Relaxed structures: SnTe

In SnTe, one Te atom in 16 was replaced by N, Cl or Bi. All runs used one cell of 32 atoms, in which the atoms and the lattice relaxed.

N substituting for Te in SnTe (Fm-3m), 1 in 16, relaxed in r2SCAN (our DFT code):
32
Lattice="-6.3537 6.2562 6.3537 -6.3537 -6.3534 -6.2565 -6.4509 -6.4506 6.4509" pbc="T T T"
Sn -6.451 -3.262 -3.049
Te -9.558 -6.374 0.058
Sn -6.402 -6.394 0.09
Sn -3.263 -3.262 0.138
Te -6.397 -3.206 0.084
Te -12.76 -9.601 0.172
Sn -9.62 -3.208 0.2
Sn -9.505 -9.5 0.753
N -9.116 -9.109 2.804
Sn -9.505 -7.058 3.193
Sn -3.267 -0.162 3.156
Te -12.75 -0.146 3.243
Te -6.386 -0.055 3.187
Te -12.758 -6.49 3.284
Sn -12.867 -3.362 3.252
Sn -6.513 -3.208 3.307
Te -9.57 -3.136 3.257
Sn -9.619 -0.196 3.306
Te -15.842 -9.672 3.354
Sn -15.919 -6.613 3.405
Te -9.597 -6.49 6.445
Sn -6.435 -6.428 6.432
Te -12.727 -3.306 6.414
Te -9.556 -0.146 6.438
Sn -6.391 -0.075 6.379
Te -6.387 3.106 6.35
Te -15.951 -6.505 6.525
Sn -12.789 -6.48 6.476
Sn -9.565 -3.362 6.554
Te -9.57 3.035 9.432
Sn -13.419 -3.243 9.546
Te -12.724 -0.118 9.599

N substituting for Te in SnTe (Fm-3m), 1 in 16, relaxed in PBEsol (our DFT code):
32
Lattice="-6.26 6.1545 6.26 -6.2603 -6.2602 -6.1545 -6.3658 -6.366 6.3658" pbc="T T T"
Te -6.322 -6.322 -3.047
Te -9.3 -3.193 -3.022
Sn -6.345 -3.211 -3.004
Te -9.434 -6.272 0.057
Sn -6.306 -6.306 0.091
Te -6.321 -3.168 0.106
Sn -3.211 -3.211 0.13
Te -12.55 -9.471 0.201
Sn -9.471 -3.173 0.178
Sn -9.388 -9.388 0.734
N -9.027 -9.026 2.812
Te -3.193 -3.193 3.085
Sn -3.211 -0.133 3.113
Sn -9.388 -6.948 3.173
Te -6.272 -6.272 3.219
Sn -12.653 -3.317 3.218
Te -9.453 -3.147 3.238
Te -6.311 -0.03 3.151
Te -12.55 -6.416 3.256
Sn -6.392 -3.173 3.256
Sn -9.471 -0.192 3.256
Sn -15.693 -6.499 3.362
Te -6.31 3.049 6.23
Te -9.471 -6.416 6.336
Sn -6.34 -6.341 6.337
Te -12.532 -3.28 6.317
Sn -6.291 -0.081 6.28
Sn -12.601 -6.398 6.386
Sn -9.433 -3.317 6.438
Te -9.428 -0.167 6.367
Te -15.731 -6.396 6.462
Sn -13.208 -3.233 9.433

N substituting for Te in SnTe (Fm-3m), 1 in 16, relaxed in LDA (CP2K):
32
Lattice="-6.225 6.1108 6.225 -6.2247 -6.2248 -6.1106 -6.339 -6.3389 6.339" pbc="T T T"
Te -6.278 -6.278 -3.026
Sn -6.326 -3.204 -2.97
Sn -6.281 -6.282 0.106
Te -9.38 -6.232 0.056
Te -6.278 -3.149 0.103
Te -12.479 -9.421 0.209
Sn -9.433 -3.17 0.194
Sn -3.205 -3.204 0.151
Sn -9.343 -9.343 0.741
N -8.958 -8.958 2.783
Te -3.17 -3.17 3.077
Sn -3.207 -0.144 3.105
Te -6.27 -0.03 3.132
Sn -9.342 -6.916 3.167
Te -12.479 -6.384 3.246
Te -6.231 -6.232 3.205
Sn -12.594 -3.322 3.219
Te -9.395 -3.141 3.22
Te -15.591 -9.508 3.334
Sn -6.369 -3.17 3.258
Sn -9.429 -0.215 3.254
Sn -15.619 -6.483 3.371
Te -6.27 3.029 6.19
Te -9.421 -6.384 6.304
Sn -6.327 -6.327 6.322
Te -12.457 -3.27 6.282
Te -9.374 -0.167 6.328
Sn -6.272 -0.102 6.262
Te -15.646 -6.368 6.434
Sn -12.552 -6.387 6.377
Sn -9.394 -3.322 6.419
Sn -13.141 -3.232 9.393

Cl substituting for Te in SnTe (Fm-3m), 1 in 16, relaxed in r2SCAN (our DFT code):
{"group": "Im-3m", "cell": {"a": 12.731}, "sites": [["Cl", "2a", 0, 0, 0], ["Sn", "8c", 0.25, 0.25, 0.25], ["Sn", "12d", 0, 0.25, 0.5], ["Sn", "12e", 0, 0, 0.2521], ["Te", "6b", 0, 0, 0.5], ["Te", "24h", 0, 0.25, 0.25]]}

Cl substituting for Te in SnTe (Fm-3m), 1 in 16, relaxed in PBEsol (our DFT code):
{"group": "Im-3m", "cell": {"a": 12.572}, "sites": [["Cl", "2a", 0, 0, 0], ["Sn", "8c", 0.25, 0.25, 0.25], ["Sn", "12d", 0, 0.25, 0.5], ["Sn", "12e", 0, 0, 0.2517], ["Te", "6b", 0, 0, 0.5], ["Te", "24h", 0, 0.2501, 0.2501]]}

Cl substituting for Te in SnTe (Fm-3m), 1 in 16, relaxed in LDA (CP2K):
{"group": "Im-3m", "cell": {"a": 12.484}, "sites": [["Cl", "2a", 0, 0, 0], ["Sn", "8c", 0.25, 0.25, 0.25], ["Sn", "12d", 0, 0.25, 0.5], ["Sn", "12e", 0, 0, 0.2493], ["Te", "6b", 0, 0, 0.5], ["Te", "24h", 0, 0.2499, 0.2499]]}

Bi substituting for Te in SnTe (Fm-3m), 1 in 16, relaxed in r2SCAN (our DFT code):
{"group": "Im-3m", "cell": {"a": 12.71}, "sites": [["Bi", "2a", 0, 0, 0], ["Sn", "8c", 0.25, 0.25, 0.25], ["Sn", "12d", 0, 0.25, 0.5], ["Sn", "12e", 0, 0, 0.2468], ["Te", "6b", 0, 0, 0.5], ["Te", "24h", 0, 0.2502, 0.2502]]}

Bi substituting for Te in SnTe (Fm-3m), 1 in 16, relaxed in LDA (CP2K):
{"group": "Im-3m", "cell": {"a": 12.474}, "sites": [["Bi", "2a", 0, 0, 0], ["Sn", "8c", 0.25, 0.25, 0.25], ["Sn", "12d", 0, 0.25, 0.5], ["Sn", "12e", 0, 0, 0.247], ["Te", "6b", 0, 0, 0.5], ["Te", "24h", 0, 0.2503, 0.2503]]}
